Monoclinic CaMg2Fe2O5 from first principles

The starting structure is that of Mg3Fe2O5 (Cm), with the Mg on one of its sites replaced by Ca.

VASP relaxed the atoms and the lattice in PBE+U, with PBE PAW potentials (O, Mg, Ca_pv, Fe_pv), a 520 eV cutoff, Gaussian smearing of 0.05 eV, U = 5.3 eV on Fe d and 5×5×3 k-points along the computed cell's own vectors. r2SCAN was run once at that geometry, with no U, from the same starting spins. The spins are collinear and spin–orbit coupling is left out, so no moment has an orbital part. An atom's moment is the part within a sphere round it, so the atoms' moments needn't add up to the cell's. In a test, such moments on V to Ni lay typically 0.2 to 0.4 μB from measured ordered moments. In a test, a search of spin orders like the one below ended with antiparallel spins for three in four known antiferromagnets, and with parallel ones for seven in eight ferromagnets.

Computing times, on virtual CPUs of a shared Intel Xeon server
Method | k-points | Work | Runs | Total CPU time
PBE+U (VASP) | 5×5×3 | 1 cell of 20 atoms, relaxed | 7 | 3.7 h
r2SCAN (VASP) | 5×5×3 | 1 cell of 20 atoms, fixed geometry | 1 | 85 min
A total includes any relaxation, mostly from another method's geometry, and further runs for band edges, spin states, other properties or references, whose cells and meshes can differ.

The PBE+U formation energy is against the pure elements, each relaxed by the same method but with no U on Fe. It includes the fitted corrections of Wang et al. (2021) that the Materials Project uses: −0.687 eV for each O and −2.256 eV for each Fe. In a test on known compounds, such values lay typically 0.05 eV per atom from measured enthalpies, and over 0.18 in one case of ten. It doesn't show whether the crystal is stable against other compounds.

The crystal is monoclinic (Cm). Its 20-atom cell in POSCAR format:
CaMg2Fe2O5
1.0
-4.9027 2.2539 0.0416
-0.0499 2.2539 -4.9281
-4.9526 -4.5078 -4.8865
O Mg Ca Fe
10 4 2 4
Direct
0.745 0.972 0.8585
0.2597 0.2321 0.7459
0.2637 0.6511 0.9574
0.7228 0.5628 0.6428
0.2463 0.8373 0.5418
0.245 0.472 0.3585
0.7597 0.7321 0.2459
0.7637 0.1511 0.4574
0.2228 0.0628 0.1428
0.7463 0.3373 0.0418
0.4988 0.5008 0.4998
0.5007 0.2968 0.8987
0.9988 0.0008 0.9998
0.0007 0.7968 0.3987
0.9953 0.6071 0.8012
0.4953 0.1071 0.3012
0.9985 0.2001 0.5993
0.4983 0.9003 0.6993
0.4985 0.7001 0.0993
0.9983 0.4003 0.1993

Spin moments in μB, in the same order of atoms:
PBE+U: −0.02 −0.01 −0.03 −0.01 0.00 0.02 0.01 0.03 0.01 0.00 0.00 0.00 0.00 0.00 −0.01 0.01 3.72 −3.71 −3.72 3.71
r2SCAN: −0.04 −0.02 −0.06 −0.03 0.00 0.04 0.02 0.06 0.03 0.00 0.00 0.00 0.00 0.00 −0.01 0.01 3.57 −3.59 −3.57 3.59

Net spin moment of the 20-atom cell: PBE+U gives 0.00 μB, r2SCAN gives 0.00 μB
Formation energy: PBE+U gives −2.455 eV/atom
Volume: PBE+U gives 10.89 Å³ per atom

In PBE+U the state given has antiparallel spins that cancel, and a gap at the computed k-points. Its spins started with sizes of 5 μB on Fe. The cell was doubled to hold this order. The crystal was first relaxed from a start with parallel spins, and two other patterns of signs were then tried at that geometry. The lower lay 18 meV per atom of Fe below the first state, so it was relaxed in its turn and is the one given. The first had parallel spins, with a net moment of 16.00 μB for this cell. An order that wasn't tried may lie lower. The relaxation kept the symmetry of the atoms and their starting spins. Any distortions of under 0.02 Å were then averaged out.